Relaxed structures: SmRu2P2

The amount of S in SmRu2P2 was varied, by putting it in place of one P atom in cells of 45, 25 and 10 atoms. In each cell the atoms and the lattice relaxed.

SmRu2P2 (I4/mmm), spin-polarized, relaxed in PBEsol (our DFT code):
{"group": "I4/mmm", "cell": {"a": 4.018, "c": 9.889}, "sites": [["P", "4e", 0, 0, 0.3683], ["Ru", "4d", 0, 0.5, 0.25], ["Sm", "2a", 0, 0, 0]]}

SmRu2P2 (I4/mmm), spin-polarized, relaxed in r2SCAN (VASP):
{"group": "I4/mmm", "cell": {"a": 4.026, "c": 10.672}, "sites": [["P", "4e", 0, 0, 0.3568], ["Ru", "4d", 0, 0.5, 0.25], ["Sm", "2a", 0, 0, 0]]}

S substituting for P in SmRu2P2 (I4/mmm), 10% S, spin-polarized, relaxed in PBEsol (our DFT code):
{"group": "I4", "cell": {"a": 8.945, "c": 10.086}, "sites": [["P", "2a", 0, 0, 0.0491], ["P", "8c", 0.1015, 0.3027, 0.53], ["P", "8c", 0.1016, 0.3038, 0.2688], ["Ru", "4b", 0, 0.5, 0.1486], ["Ru", "8c", 0.0998, 0.7999, 0.6443], ["Ru", "8c", 0.1015, 0.7982, 0.1567], ["S", "2a", 0, 0, 0.757], ["Sm", "2a", 0, 0, 0.3989], ["Sm", "8c", 0.0964, 0.2933, 0.8997]]}

S substituting for P in SmRu2P2 (I4/mmm), 25% S, spin-polarized, relaxed in PBEsol (our DFT code):
10
Lattice="3.9665 3.9665 0 -3.9659 3.9659 0 -1.9832 -1.9832 5.3058" pbc="T T T"
Sm 0 0 0
P -1.983 1.983 1.495
P 1.983 1.983 1.452
Ru 0.007 1.985 2.658
Ru -1.981 3.973 2.658
Ru 1.982 3.96 2.658
Ru -0.006 5.948 2.658
P 0 0 3.846
S 0 3.966 3.81
Sm -1.983 1.983 5.293
